Relaxed structures: VPt

In VPt, every Pt atom was replaced by Cu or Au. Each began in the structure of VPt, and the atoms and the lattice relaxed within its symmetry.

VPt (P4/mmm), relaxed in r2SCAN (VASP):
{"group": "P4/mmm", "cell": {"a": 2.687, "c": 3.889}, "sites": [["Pt", "1d", 0.5, 0.5, 0.5], ["V", "1a", 0, 0, 0]]}

VPt (P4/mmm), relaxed in LDA (VASP):
{"group": "P4/mmm", "cell": {"a": 2.656, "c": 3.839}, "sites": [["Pt", "1d", 0.5, 0.5, 0.5], ["V", "1a", 0, 0, 0]]}

VPt (P4/mmm), relaxed in optPBE-vdW (VASP):
{"group": "P4/mmm", "cell": {"a": 2.712, "c": 3.916}, "sites": [["Pt", "1d", 0.5, 0.5, 0.5], ["V", "1a", 0, 0, 0]]}

VCu (P4/mmm), relaxed in PBEsol (GPAW):
{"group": "P4/mmm", "cell": {"a": 2.474, "c": 3.978}, "sites": [["Cu", "1d", 0.5, 0.5, 0.5], ["V", "1a", 0, 0, 0]]}

VCu (P4/mmm), relaxed in optPBE-vdW (VASP):
{"group": "P4/mmm", "cell": {"a": 2.505, "c": 4.047}, "sites": [["Cu", "1d", 0.5, 0.5, 0.5], ["V", "1a", 0, 0, 0]]}

VAu (P4/mmm), not the ground state, relaxed in PBEsol (GPAW) (doubtful):
{"group": "P4/mmm", "cell": {"a": 2.718, "c": 4.078}, "sites": [["Au", "1d", 0.5, 0.5, 0.5], ["V", "1a", 0, 0, 0]]}

VAu (P4/mmm), not the ground state, relaxed in LDA (VASP) (doubtful):
{"group": "P4/mmm", "cell": {"a": 2.669, "c": 4.082}, "sites": [["Au", "1d", 0.5, 0.5, 0.5], ["V", "1a", 0, 0, 0]]}

VAu (P4/mmm), not the ground state, relaxed in optPBE-vdW (VASP) (doubtful):
{"group": "P4/mmm", "cell": {"a": 2.76, "c": 4.114}, "sites": [["Au", "1d", 0.5, 0.5, 0.5], ["V", "1a", 0, 0, 0]]}

VCu (P4/mmm), held on the lattice of VPt, relaxed in r2SCAN (VASP):
{"group": "P4/mmm", "cell": {"a": 2.686, "c": 3.89}, "sites": [["Cu", "1d", 0.5, 0.5, 0.5], ["V", "1a", 0, 0, 0]]}

VCu (P4/mmm), held on the lattice of VPt, relaxed in PBEsol (GPAW):
{"group": "P4/mmm", "cell": {"a": 2.673, "c": 3.874}, "sites": [["Cu", "1d", 0.5, 0.5, 0.5], ["V", "1a", 0, 0, 0]]}

VCu (P4/mmm), held on the lattice of VPt, relaxed in LDA (VASP):
{"group": "P4/mmm", "cell": {"a": 2.656, "c": 3.839}, "sites": [["Cu", "1d", 0.5, 0.5, 0.5], ["V", "1a", 0, 0, 0]]}

VCu (P4/mmm), held on the lattice of VPt, relaxed in optPBE-vdW (VASP):
{"group": "P4/mmm", "cell": {"a": 2.712, "c": 3.916}, "sites": [["Cu", "1d", 0.5, 0.5, 0.5], ["V", "1a", 0, 0, 0]]}
